Ba3SrCa4Sn2Si2 (P1)

Ba3SrCa4Sn2Si2 was derived from BaCaSn (Pnma) by replacing 25% of the Ba by Sr in an ordered pattern, then making a 2 + 2 superlattice of Sn and Si (010) planes (on the ordered crystal's own axes).

How was it computed?
The geometry is from r2SCAN (VASP, 520 eV cutoff). Single-point runs followed with the hybrid HSE06 (VASP).

Computing times, on virtual CPUs of a shared AMD EPYC server
Method | k-points | One run
r2SCAN (VASP) | 3×2×2 | 6 min on 12 CPUs
HSE06 (VASP) | 2×1×1 | 3.9 min on 8 CPUs
HSEsol (VASP) | 2×1×1 | 3.9 min on 8 CPUs
One run is the wall time to compute the 24-atom cell from scratch, at fixed geometry with those k-points, plus any analysis of its bands, orbitals and charges, which differs between methods.

Where are the atoms?
The crystal is triclinic (P1). Its primitive cell in extended XYZ format, in Å:
24
Lattice="0.0238 -8.6142 0.0034 -9.3987 -0.0108 0.0014 0.0015 0.0041 -10.3379" pbc="T T T"
Ca -8.694 -3.138 -8.95
Ca -8.744 -3.069 -3.975
Ca -0.735 -5.521 -6.54
Ca -0.658 -5.585 -1.201
Ca -3.958 -1.238 -6.555
Ca -4.017 -1.284 -1.189
Ca -5.386 -7.367 -8.95
Ca -5.336 -7.306 -3.972
Si -5.674 -1.924 -9.014
Si -3.659 -6.68 -6.489
Si -1.048 -2.448 -6.492
Si -8.368 -6.233 -9.009
Sn -5.631 -1.953 -3.902
Sn -3.705 -6.637 -1.26
Sn -0.99 -2.401 -1.264
Sn -8.418 -6.272 -3.903
Sr -3.037 -4.049 -9.009
Sr -2.93 -4.138 -3.909
Ba -6.29 -4.524 -6.512
Ba -6.43 -4.432 -1.238
Ba -7.757 -0.249 -6.513
Ba -7.625 -0.156 -1.243
Ba -1.625 -8.373 -8.996
Ba -1.767 -8.474 -3.915

What does the calculation predict?
Method | Band gap (eV) | Formation energy (eV/atom) | Volume per atom (Å³) | Harmonic-mean electron mass (m_e)
r2SCAN | 0.52 | −0.666 | 34.87 | 0.284
HSE06 | 0.71 | n/a | n/a | n/a

In r2SCAN the gap is nearly direct in this ordered cell; the conduction edge is mainly Ba d and Ca d. PBEsol in the program GPAW disagrees on the band gap, giving 0.22 eV.

What is known of its stability?
At 0 K, the machine-learned potential PET-OMat-S finds no imaginary vibration in a supercell of 48 atoms.